Computed properties of Hg2SnSiAs4 (Ama2)

This crystal was modelled from Hg2SnSiAs4 (I-4) by rearranging the Si and Hg atoms into a pattern of space group Ama2.

VASP relaxed the cell in PBEsol, with PBE PAW potentials (Si, As, Sn_d, Hg), a 450 eV cutoff, Gaussian smearing of 0.1 eV. A copy was also relaxed with the machine-learned potential PET-OMAD-S.

Computing times, on virtual CPUs of a shared Intel Xeon server
Method | k-points | One run
PBEsol (VASP) | 4×4×4 | 3.6 min on 2 CPUs
r2SCAN (VASP) | 4×4×4 | 6.5 min on 2 CPUs
revPBE0 (VASP) | 3×3×2 | 4.7 min on 16 CPUs
HSE06 (VASP) | 3×3×2 | 8.9 min on 16 CPUs
PET-OMAD-S | n/a | under 1 s on 1 CPU
One run is the wall time to compute the 16-atom cell from scratch, at fixed geometry with those k-points, plus any analysis of its bands, orbitals and charges, which differs between methods.

The crystal is orthorhombic (Ama2). Its primitive cell in extended XYZ format, in Å:
16
Lattice="-2.9827 2.9827 5.9052 2.9827 -2.9827 5.9052 6.012 6.012 0" pbc="T T T"
Si 0.012 2.994 2.984
Si 3.018 6 2.984
Hg 6 3.018 2.954
Hg -2.938 2.938 5.872
Hg 2.961 3.051 5.872
Hg 2.994 0.012 2.954
As 1.477 -1.477 7.491
As 1.559 4.453 7.475
As 1.59 1.42 10.231
As 4.426 4.596 4.326
As 4.511 1.501 7.491
As -1.535 1.535 7.475
As 1.416 1.586 4.326
As 4.592 4.422 10.231
Sn -0.116 0.116 5.91
Sn 0.139 5.873 5.91

Si has 4 As at 2.40 to 2.54 Å; Sn has 4 As at 2.55 to 2.75 Å; Hg has 4 As at 2.54 to 2.72 Å.

Property | PBEsol | PET-OMAD-S
Formation energy (eV/atom) | 0.086 | 0.080
Volume per atom (Å³) | 26.47 | 26.40

It has no band gap in PBEsol.

At 0 K, PET-OMAD-S finds a vibration that is very soft or unstable. In PBEsol another ordering, of space group C2, lies 82 meV/atom lower.